Relaxed structures: La3YSb4

One point defect at a time was put into La3YSb4: Y vacancy; Sb vacancy (next to 5 La and 1 Y); O interstitial. The perfect cell has 32 atoms. Its lattice was held, and the atoms relaxed.

A neutral Y vacancy in La3YSb4 (Cmmm), 32-atom cell, relaxed in r2SCAN:
{"group": "Fmmm", "cell": {"a": 9.165, "b": 18.315, "c": 25.9}, "sites": [["La", "8h", 0, 0.2425, 0], ["La", "8i", 0, 0, 0.251], ["La", "32p", 0.2485, 0.1243, 0.1246], ["Sb", "8i", 0, 0, 0.1265], ["Sb", "8i", 0, 0, 0.3777], ["Sb", "16k", 0.25, 0.1298, 0.25], ["Sb", "16m", 0, 0.2498, 0.1276], ["Sb", "16o", 0.2352, 0.1236, 0.5], ["Y", "4b", 0, 0, 0.5], ["Y", "8c", 0, 0.25, 0.25]]}

A neutral Y vacancy in La3YSb4 (Cmmm), 32-atom cell, relaxed in PBEsol:
{"group": "Fmmm", "cell": {"a": 9.017, "b": 18.011, "c": 25.478}, "sites": [["La", "8h", 0, 0.2442, 0], ["La", "8i", 0, 0, 0.2506], ["La", "32p", 0.2488, 0.1245, 0.1248], ["Sb", "8i", 0, 0, 0.1249], ["Sb", "8i", 0, 0, 0.3776], ["Sb", "16k", 0.25, 0.1297, 0.25], ["Sb", "16m", 0, 0.2499, 0.1275], ["Sb", "16o", 0.2397, 0.1221, 0.5], ["Y", "4b", 0, 0, 0.5], ["Y", "8c", 0, 0.25, 0.25]]}

A neutral Sb vacancy (next to 5 La and 1 Y) in La3YSb4 (Cmmm), 32-atom cell, relaxed in r2SCAN:
{"group": "Fmm2", "cell": {"a": 9.165, "b": 18.315, "c": 25.9}, "sites": [["La", "4a", 0, 0, 0.5043], ["La", "4a", 0, 0, 0.9996], ["La", "8c", 0, 0.2497, 0.2496], ["La", "16e", 0.2492, 0.1256, 0.8752], ["La", "16e", 0.25, 0.1255, 0.1251], ["Sb", "4a", 0, 0, 0.1262], ["Sb", "4a", 0, 0, 0.6276], ["Sb", "4a", 0, 0, 0.8728], ["Sb", "8c", 0, 0.2487, 0.8772], ["Sb", "8c", 0, 0.25, 0.1227], ["Sb", "16e", 0.2479, 0.1197, 0.2509], ["Sb", "16e", 0.2483, 0.1287, 0.4994], ["Y", "4a", 0, 0, 0.2444], ["Y", "4a", 0, 0, 0.7504], ["Y", "8c", 0, 0.2497, 0.5003]]}

A neutral Sb vacancy (next to 5 La and 1 Y) in La3YSb4 (Cmmm), 32-atom cell, relaxed in PBEsol:
{"group": "Fmm2", "cell": {"a": 9.017, "b": 18.011, "c": 25.478}, "sites": [["La", "4a", 0, 0, 0.5047], ["La", "4a", 0, 0, 0.9994], ["La", "8c", 0, 0.2497, 0.2496], ["La", "16e", 0.2491, 0.1257, 0.8753], ["La", "16e", 0.2499, 0.1256, 0.1251], ["Sb", "4a", 0, 0, 0.1259], ["Sb", "4a", 0, 0, 0.6277], ["Sb", "4a", 0, 0, 0.8727], ["Sb", "8c", 0, 0.2484, 0.8772], ["Sb", "8c", 0, 0.25, 0.1227], ["Sb", "16e", 0.2479, 0.1197, 0.2509], ["Sb", "16e", 0.2484, 0.1287, 0.4995], ["Y", "4a", 0, 0, 0.2439], ["Y", "4a", 0, 0, 0.7505], ["Y", "8c", 0, 0.2497, 0.5003]]}

A neutral O interstitial in La3YSb4 (Cmmm), 32-atom cell, relaxed in r2SCAN:
33
Lattice="0 0 9.1652 9.1577 0 4.5826 0 12.9502 4.5826" pbc="T T T"
Sb 2.304 0.049 2.281
Sb 0.025 3.399 4.534
Sb 4.593 3.199 4.571
Y 0.009 6.522 4.583
Y 4.439 0.042 4.689
Sb 2.322 0.039 6.863
Sb 6.761 0.008 6.863
La 6.876 3.23 6.863
La 2.304 3.315 6.863
Sb 6.951 6.43 6.863
Sb 2.223 6.537 6.863
La 6.874 9.567 6.863
La 2.275 9.792 6.863
Y 4.439 0.042 9.037
Y 0.009 6.522 9.144
Sb 9.136 9.723 9.143
Sb 4.593 3.199 9.156
Sb 0.025 3.399 9.192
La 4.588 6.486 9.171
Sb 4.566 9.803 9.151
La 9.016 0.114 9.32
O 8.146 0.934 11.446
La 6.952 3.072 11.446
La 2.302 3.262 11.446
Sb 6.961 6.445 11.446
Sb 2.227 6.521 11.446
La 2.273 9.735 11.446
La 6.864 9.711 11.446
La 9.016 0.114 13.572
La 4.588 6.486 13.721
Sb 9.136 9.723 13.749
Sb 4.566 9.803 13.741
Sb 6.362 12.742 16.028

A neutral O interstitial in La3YSb4 (Cmmm), 32-atom cell, relaxed in PBEsol:
33
Lattice="0 0 9.0172 9.0057 0 4.5086 0 12.7391 4.5086" pbc="T T T"
Sb 2.253 0.055 2.244
Sb 4.512 3.148 4.496
Sb 0.021 3.354 4.458
Y 0.014 6.425 4.507
Y 4.358 0.038 4.613
Sb 2.272 0.044 6.753
La 6.758 3.164 6.753
La 2.261 3.261 6.753
Sb 6.843 6.312 6.753
Sb 2.19 6.435 6.753
La 6.766 9.408 6.753
La 2.248 9.635 6.753
Y 4.358 0.038 8.892
Sb 4.512 3.148 9.009
Sb 0.021 3.354 9.047
Y 0.014 6.425 8.998
La 4.517 6.381 9.019
Sb 4.498 9.644 9.003
Sb 8.992 9.567 9
La 8.855 0.107 9.165
O 8.039 0.939 11.261
La 6.826 3.013 11.261
La 2.259 3.219 11.261
Sb 6.848 6.327 11.261
Sb 2.194 6.42 11.261
La 6.754 9.535 11.261
La 2.241 9.587 11.261
Sb 6.642 12.729 11.261
La 8.855 0.107 13.357
La 4.517 6.381 13.504
Sb 4.498 9.644 13.519
Sb 8.992 9.567 13.523
Sb 6.238 12.521 15.77
